Relaxed structures: Nb3Mo9Al4

One point defect at a time was put into Nb3Mo9Al4: Mo-on-Al antisite (next to 10 Mo and 2 Nb); Mo vacancy (site 3 of 3). The perfect cell has 32 atoms. Its lattice was held, and the atoms relaxed.

Nb3Mo9Al4 (P-4m2), relaxed in r2SCAN (VASP):
{"group": "P-4m2", "cell": {"a": 5.013, "c": 9.975}, "sites": [["Al", "2g", 0, 0.5, 0.1235], ["Al", "2g", 0, 0.5, 0.6252], ["Mo", "1b", 0.5, 0.5, 0], ["Mo", "4j", 0, 0.2495, 0.8762], ["Mo", "4j", 0, 0.2509, 0.374], ["Nb", "1c", 0.5, 0.5, 0.5], ["Nb", "2f", 0.5, 0.5, 0.2475]]}

Nb3Mo9Al4 (P-4m2), relaxed in PBEsol (VASP):
{"group": "P-4m2", "cell": {"a": 4.983, "c": 9.92}, "sites": [["Al", "2g", 0, 0.5, 0.1235], ["Al", "2g", 0, 0.5, 0.6251], ["Mo", "1b", 0.5, 0.5, 0], ["Mo", "4j", 0, 0.2494, 0.8762], ["Mo", "4j", 0, 0.2504, 0.374], ["Nb", "1c", 0.5, 0.5, 0.5], ["Nb", "2f", 0.5, 0.5, 0.2477]]}

A neutral Mo-on-Al antisite (next to 10 Mo and 2 Nb) in Nb3Mo9Al4 (P-4m2), 32-atom cell, relaxed in r2SCAN (VASP):
{"group": "Fmm2", "cell": {"a": 10.027, "b": 10.027, "c": 19.95}, "sites": [["Al", "4a", 0, 0, 0.0608], ["Al", "4a", 0, 0, 0.5641], ["Al", "4a", 0, 0, 0.8113], ["Al", "8b", 0.25, 0.25, 0.1881], ["Al", "8b", 0.25, 0.25, 0.438], ["Mo", "4a", 0, 0, 0.3122], ["Mo", "8c", 0, 0.125, 0.4379], ["Mo", "8c", 0, 0.125, 0.1868], ["Mo", "8c", 0, 0.1252, 0.9364], ["Mo", "8c", 0, 0.1257, 0.6882], ["Mo", "8d", 0.2486, 0, 0.2502], ["Mo", "16e", 0.1244, 0.2487, 0.8121], ["Mo", "16e", 0.1259, 0.2499, 0.0631], ["Nb", "8d", 0.2473, 0, 0.5], ["Nb", "8d", 0.2483, 0, 0.1263], ["Nb", "8d", 0.2499, 0, 0.8735]]}

A neutral Mo-on-Al antisite (next to 10 Mo and 2 Nb) in Nb3Mo9Al4 (P-4m2), 32-atom cell, relaxed in PBEsol (VASP):
{"group": "Fmm2", "cell": {"a": 9.966, "b": 9.966, "c": 19.839}, "sites": [["Al", "4a", 0, 0, 0.061], ["Al", "4a", 0, 0, 0.5639], ["Al", "4a", 0, 0, 0.8113], ["Al", "8b", 0.25, 0.25, 0.188], ["Al", "8b", 0.25, 0.25, 0.4381], ["Mo", "4a", 0, 0, 0.3122], ["Mo", "8c", 0, 0.125, 0.4377], ["Mo", "8c", 0, 0.125, 0.187], ["Mo", "8c", 0, 0.1251, 0.9365], ["Mo", "8c", 0, 0.1255, 0.6882], ["Mo", "8d", 0.2483, 0, 0.2502], ["Mo", "16e", 0.1243, 0.2489, 0.8121], ["Mo", "16e", 0.1257, 0.2498, 0.0631], ["Nb", "8d", 0.2476, 0, 0.5], ["Nb", "8d", 0.2485, 0, 0.1262], ["Nb", "8d", 0.2499, 0, 0.3736]]}

A neutral Mo vacancy (site 3 of 3) in Nb3Mo9Al4 (P-4m2), 32-atom cell, relaxed in r2SCAN (VASP):
{"group": "I-42m", "cell": {"a": 7.09, "c": 19.95}, "sites": [["Al", "8i", 0.2479, 0.2479, 0.5612], ["Al", "8i", 0.2492, 0.2492, 0.8129], ["Mo", "2b", 0, 0, 0.5], ["Mo", "16j", 0.1219, 0.3718, 0.4372], ["Mo", "16j", 0.1257, 0.3736, 0.1869], ["Nb", "4e", 0, 0, 0.1158], ["Nb", "4e", 0, 0, 0.2471], ["Nb", "4e", 0, 0, 0.3752]]}

A neutral Mo vacancy (site 3 of 3) in Nb3Mo9Al4 (P-4m2), 32-atom cell, relaxed in PBEsol (VASP):
{"group": "I-42m", "cell": {"a": 7.047, "c": 19.839}, "sites": [["Al", "8i", 0.2487, 0.2487, 0.5608], ["Al", "8i", 0.2493, 0.2493, 0.8128], ["Mo", "2b", 0, 0, 0.5], ["Mo", "16j", 0.1217, 0.3716, 0.4371], ["Mo", "16j", 0.1255, 0.3738, 0.1868], ["Nb", "4e", 0, 0, 0.1159], ["Nb", "4e", 0, 0, 0.2471], ["Nb", "4e", 0, 0, 0.3751]]}
